Relaxed structures: WMo3S6Se2

One point defect at a time was put into WMo3S6Se2: S vacancy (site 5 of 6); Se vacancy (next to 3 W); W-on-Mo antisite (site 2 of 3). The perfect cell has 36 atoms. Its lattice was held, and the atoms relaxed.

WMo3S6Se2 (P3m1), relaxed in PBE+D3(BJ) (VASP):
{"group": "P3m1", "cell": {"a": 3.181, "c": 24.491}, "sites": [["Mo", "1a", 0, 0, 0.1298], ["Mo", "1b", "1/3", "2/3", 0.3747], ["Mo", "1b", "1/3", "2/3", 0.8752], ["S", "1a", 0, 0, 0.3112], ["S", "1a", 0, 0, 0.4382], ["S", "1a", 0, 0, 0.8117], ["S", "1a", 0, 0, 0.9387], ["S", "1b", "1/3", "2/3", 0.1928], ["S", "1b", "1/3", "2/3", 0.5568], ["Se", "1b", "1/3", "2/3", 0.0595], ["Se", "1b", "1/3", "2/3", 0.6911], ["W", "1a", 0, 0, 0.6203]]}

A neutral S vacancy (site 5 of 6) in WMo3S6Se2 (P3m1), 36-atom cell, spin-polarized, relaxed in PBE+D3(BJ) (VASP):
{"group": "P31m", "cell": {"a": 5.509, "c": 24.491}, "sites": [["Mo", "1a", 0, 0, 0.87], ["Mo", "2b", "1/3", "2/3", 0.8702], ["Mo", "3c", 0, 0.6647, 0.1245], ["Mo", "3c", 0, 0.6667, 0.6254], ["S", "1a", 0, 0, 0.1853], ["S", "1a", 0, 0, 0.5619], ["S", "1a", 0, 0, 0.6888], ["S", "2b", "1/3", "2/3", 0.0609], ["S", "2b", "1/3", "2/3", 0.1882], ["S", "2b", "1/3", "2/3", 0.5619], ["S", "2b", "1/3", "2/3", 0.6888], ["S", "3c", 0, 0.6664, 0.8073], ["S", "3c", 0, 0.6665, 0.4436], ["Se", "3c", 0, 0.6671, 0.3093], ["Se", "3c", 0, 0.6673, 0.9406], ["W", "1a", 0, 0, 0.3803], ["W", "2b", "1/3", "2/3", 0.3802]]}

A neutral Se vacancy (next to 3 W) in WMo3S6Se2 (P3m1), 36-atom cell, relaxed in PBE+D3(BJ) (VASP):
{"group": "P31m", "cell": {"a": 5.509, "c": 24.491}, "sites": [["Mo", "1a", 0, 0, 0.1249], ["Mo", "1a", 0, 0, 0.6254], ["Mo", "2b", "1/3", "2/3", 0.125], ["Mo", "2b", "1/3", "2/3", 0.6255], ["Mo", "3c", 0, 0.3333, 0.8703], ["S", "1a", 0, 0, 0.4441], ["S", "1a", 0, 0, 0.8074], ["S", "2b", "1/3", "2/3", 0.4415], ["S", "2b", "1/3", "2/3", 0.8074], ["S", "3c", 0, 0.3327, 0.1885], ["S", "3c", 0, 0.3333, 0.689], ["S", "3c", 0, 0.3334, 0.562], ["S", "3c", 0, 0.3335, 0.0615], ["Se", "1a", 0, 0, 0.9407], ["Se", "2b", "1/3", "2/3", 0.3086], ["Se", "2b", "1/3", "2/3", 0.9407], ["W", "3c", 0, 0.3208, 0.3791]]}

A neutral W-on-Mo antisite (site 2 of 3) in WMo3S6Se2 (P3m1), 36-atom cell, relaxed in PBE+D3(BJ) (VASP):
{"group": "P31m", "cell": {"a": 5.509, "c": 24.491}, "sites": [["Mo", "1a", 0, 0, 0.1249], ["Mo", "2b", "1/3", "2/3", 0.1249], ["Mo", "2b", "1/3", "2/3", 0.6253], ["Mo", "3c", 0, 0.3333, 0.8703], ["S", "1a", 0, 0, 0.4431], ["S", "1a", 0, 0, 0.8073], ["S", "2b", "1/3", "2/3", 0.4431], ["S", "2b", "1/3", "2/3", 0.8073], ["S", "3c", 0, 0.3329, 0.5617], ["S", "3c", 0, 0.3329, 0.6889], ["S", "3c", 0, 0.3333, 0.0614], ["S", "3c", 0, "1/3", 0.1883], ["Se", "1a", 0, 0, 0.3088], ["Se", "1a", 0, 0, 0.9406], ["Se", "2b", "1/3", "2/3", 0.3088], ["Se", "2b", "1/3", "2/3", 0.9406], ["W", "1a", 0, 0, 0.6253], ["W", "3c", 0, 0.3333, 0.3796]]}
